Computed properties of Sr2MnO2Cl2 (I4/mmm)

Sr2MnO2Cl2 was modelled from Sr2CoO2Cl2 (I4/mmm) by replacing Co by Mn.

r2SCAN: meta-GGA DFT (our DFT code), gave the structure
HSE06: hybrid DFT (our DFT code), relaxed for itself
PBEsol: plane-wave DFT (our DFT code), relaxed for itself

Computing times, on virtual CPUs of a shared AMD EPYC server
Method | k-points | One run
r2SCAN (our DFT code) | 9×9×9 | 1.8 min on 1 CPU
PBEsol (our DFT code) | 9×9×9 | 65 s on 1 CPU
r2SCAN-L (VASP) | 9×9×9 | not given
r2SCAN+rVV10 (our DFT code) | 9×9×9 | 59 s on 1 CPU
HSE06 (our DFT code) | 9×9×9 | 74 s on 16 CPUs
HSE06 (VASP) | 8×8×8 | not given
PBEsol+DMFT (w2dynamics) | 8×8×8 | not given
One run is the wall time to compute the 7-atom cell from scratch, at fixed geometry with those k-points, plus any analysis of its bands, orbitals and charges, which differs between methods. HSE06 (VASP) takes its exact exchange from every second k-point along each axis. DMFT's k-points and times are for primitive cells, which can have fewer atoms, and one run covers its bands and all the iterations of its loop.

The formation energy's elemental references include antiferromagnetic fcc Mn. Bulk Sr2MnO2Cl2 was computed with parallel spins. At its relaxed geometry under PBEsol, the lower of two antiparallel starts ends within 15 meV per magnetic atom, so the true order is left open. That test may not hold for r2SCAN, which finds much larger moments.

The crystal is tetragonal (I4/mmm). Its primitive cell in POSCAR format:
Sr2MnO2Cl2
1.0
0 -4.1528 0
-4.1528 0 0
2.0764 -2.0764 -7.5672
O Cl Mn Sr
2 2 1 2
Direct
0.5 0 0
0 0.5 0
0.1826 0.8174 0.6348
0.8174 0.1826 0.3652
0 0 0
0.3924 0.6076 0.2151
0.6076 0.3924 0.7849

At 0 K, r2SCAN finds no imaginary vibration at the zone centre.

Method | Band gap (eV) | Formation energy (eV/atom) | Spin moment per atom (μB) | Volume per atom (Å³)
r2SCAN | 0.15 | −2.640 | 0.71 | 18.64
HSE06 | 1.40 | −2.484 | 0.71 | 18.78
PBEsol | 0.00 | −2.309 | 0.60 | 17.56

The r2SCAN gap is so narrow that the bands may be crossed or inverted. Dynamical mean-field theory (PBEsol+DMFT in w2dynamics; U = 6.8 eV and J = 0.76 eV on Mn d; a static U of 4 eV on Cl p and 8 eV on O p) describes the paramagnet at 600 K. Such results depend on U and J, and a gap is typically 0.6 eV off. The paramagnet is an insulator, whose states are 54% Mn d just below the gap and 16% just above. It has a gap of about 2.7 eV and unscreened d moments of up to 4.8 μB.

The measured lattice constant a is 4.09239 Å at 150 K (Su, 2017; one of 2 reports), while r2SCAN gives 4.153 Å. The measured lattice constant c is 14.938 Å at 150 K (Su, 2017; one of 2 reports), while r2SCAN gives 15.134 Å. The measured volume per atom is 17.97 Å³ at 295 K (Tsujimoto et al., 2014), while r2SCAN gives 18.64 Å³.